Relaxed structures: Cs4PbBr6

In Cs4PbBr6, a fraction x of the Pb atoms was replaced by Ba. Every composition used one cell of 22 atoms with 2 of these sites, and the atoms and the lattice relaxed.

Cs4PbBr6 (R-3c), relaxed in PBE (VASP):
{"group": "R-3c", "cell": {"a": 14.073, "c": 17.573}, "sites": [["Br", "36f", 0.029, 0.1906, 0.3987], ["Cs", "6a", 0, 0, 0.25], ["Cs", "18e", 0, 0.3756, 0.25], ["Pb", "6b", 0, 0, 0]]}
